Relaxed structures: Nb2InC

One point defect at a time was put into Nb2InC: In vacancy; Nb-on-In antisite; In interstitial. The perfect cell has 32 atoms. Its lattice was held, and the atoms relaxed.

Nb2InC (P63/mmc), relaxed in PBE (GPAW):
{"group": "P6_3/mmc", "cell": {"a": 3.187, "c": 14.463}, "sites": [["C", "2a", 0, 0, 0], ["In", "2d", "1/3", "2/3", 0.75], ["Nb", "4f", "1/3", "2/3", 0.0819]]}

A neutral In vacancy in Nb2InC (P63/mmc), 32-atom cell, relaxed in PBE (GPAW):
{"group": "P-6m2", "cell": {"a": 6.373, "c": 14.463}, "sites": [["C", "2i", "2/3", "1/3", 0.2447], ["C", "6n", 0.1674, 0.3349, 0.2493], ["In", "1d", "1/3", "2/3", 0.5], ["In", "3j", 0.0011, 0.5006, 0], ["In", "3k", 0.3322, 0.1661, 0.5], ["Nb", "2g", 0, 0, 0.3307], ["Nb", "2h", "1/3", "2/3", 0.1678], ["Nb", "6n", 0.329, 0.1645, 0.1681], ["Nb", "6n", 0.5004, 0.0008, 0.3309]]}

A neutral Nb-on-In antisite in Nb2InC (P63/mmc), 32-atom cell, relaxed in PBE (GPAW):
{"group": "P-6m2", "cell": {"a": 6.373, "c": 14.463}, "sites": [["C", "2i", "2/3", "1/3", 0.2496], ["C", "6n", 0.1674, 0.3348, 0.2495], ["In", "1d", "1/3", "2/3", 0.5], ["In", "3j", 0.5011, 0.0022, 0], ["In", "3k", 0.333, 0.1665, 0.5], ["Nb", "1a", 0, 0, 0], ["Nb", "2g", 0, 0, 0.3312], ["Nb", "2h", "1/3", "2/3", 0.1681], ["Nb", "6n", 0.0004, 0.5002, 0.332], ["Nb", "6n", 0.3298, 0.1649, 0.1675]]}

A neutral In interstitial in Nb2InC (P63/mmc), 32-atom cell, relaxed in PBE (GPAW):
{"group": "P-6", "cell": {"a": 6.373, "c": 14.463}, "sites": [["C", "2h", "1/3", "2/3", 0.2467], ["C", "6l", 0.3294, 0.1662, 0.2469], ["In", "1b", 0, 0, 0.5], ["In", "1d", "1/3", "2/3", 0.5], ["In", "1e", "2/3", "1/3", 0], ["In", "3j", 0.1657, 0.832, 0], ["In", "3k", 0.433, 0.3343, 0.5], ["Nb", "2g", 0, 0, 0.1653], ["Nb", "2i", "2/3", "1/3", 0.3231], ["Nb", "6l", 0.0007, 0.4999, 0.1653], ["Nb", "6l", 0.1655, 0.3342, 0.3304]]}
